Cubic MnFeGa2 from first principles

This crystal was modelled from MnFeAl2 (Fm-3m) by replacing Al by Ga.

The DFT code relaxed the cell in r2SCAN, with the DFT code's soft PAW datasets, plane waves to 500 eV, Gaussian smearing of 0.1 eV. A copy was also relaxed with the hybrid HSE06 and PBEsol.

Computing times, on virtual CPUs of a shared Intel Xeon server
Method | k-points | One run
r2SCAN | 12×12×12 | 1.9 min on 1 CPU
PBEsol | 12×12×12 | 44 s on 1 CPU
HSE06 | 10×10×10 | 71 s on 12 CPUs
PBEsol+DMFT (w2dynamics) | 18×18×18 | not given
One run is the wall time to compute the 4-atom cell from scratch, at fixed geometry with those k-points, plus any analysis of its bands, orbitals and charges, which differs between methods. DMFT's k-points and times are for primitive cells, which can have fewer atoms, and one run covers its bands and all the iterations of its loop.

A machine-learned potential finds that this structure, once disturbed, distorts and gains at least 65 meV per atom. r2SCAN tends to overstate a metal's moments. The formation energy's elemental references include antiferromagnetic fcc Mn. HSE06 tends to make a metal's bands too wide and its moments too large, so a GGA is often nearer to measurement. Bulk MnFeGa2 was computed with parallel spins. At its relaxed geometry under PBEsol, one antiparallel start ends about 35 meV per magnetic atom higher, and no other order was tried. That test may not hold for r2SCAN, which finds much larger moments.

The crystal is cubic (Fm-3m). Its primitive cell in JSON:
{"lattice_angstrom": [[0.0, 3.0035, 3.0035], [3.0035, 0.0, 3.0035], [3.0035, 3.0035, 0.0]], "species": ["Ga", "Ga", "Mn", "Fe"], "fractional": [[0.25, 0.25, 0.25], [0.75, 0.75, 0.75], [0.0, 0.0, 0.0], [0.5, 0.5, 0.5]]}

Formation energy (eV/atom): r2SCAN gives −0.038, HSE06 gives −0.011, PBEsol gives −0.103
Spin moment per atom (μB): r2SCAN gives 1.46, HSE06 gives 1.63, PBEsol gives 0.68
Volume per atom (Å³): r2SCAN gives 13.55, HSE06 gives 14.68, PBEsol gives 12.06
Bulk modulus (GPa): PBEsol gives 169

It has no band gap in r2SCAN. It has none in HSE06 either. Dynamical mean-field theory (PBEsol+DMFT in w2dynamics; U = 6.6 eV and J = 0.82 eV on Fe d; U = 6 eV and J = 0.76 eV on Mn d) describes the paramagnet at 600 K. Such results depend on U and J. The paramagnet is a bad metal, in which d electrons of Mn scatter too strongly to form quasiparticles, so it has no mass enhancement. It has unscreened d moments of up to 2.8 μB.

At 0 K, r2SCAN finds no imaginary vibration at the zone centre, though the machine-learned potential PET-OMat-S finds it unstable against strain.